Relaxed structures: PdNi3

Hydrostatic pressure was applied to PdNi3. The atoms and the lattice relaxed at each pressure.

PdNi3 (Fm-3m), at 3 GPa, spin-polarized, relaxed in PBEsol (ABINIT):
{"group": "Fm-3m", "cell": {"a": 5.69}, "sites": [["Ni", "4b", 0, 0, 0.5], ["Ni", "8c", 0.25, 0.25, 0.25], ["Pd", "4a", 0, 0, 0]]}

PdNi3 (Fm-3m), at 6 GPa, spin-polarized, relaxed in PBEsol (ABINIT):
{"group": "Fm-3m", "cell": {"a": 5.665}, "sites": [["Ni", "4b", 0, 0, 0.5], ["Ni", "8c", 0.25, 0.25, 0.25], ["Pd", "4a", 0, 0, 0]]}

PdNi3 (Fm-3m), at 12 GPa, spin-polarized, relaxed in PBEsol (ABINIT):
{"group": "Fm-3m", "cell": {"a": 5.619}, "sites": [["Ni", "4b", 0, 0, 0.5], ["Ni", "8c", 0.25, 0.25, 0.25], ["Pd", "4a", 0, 0, 0]]}
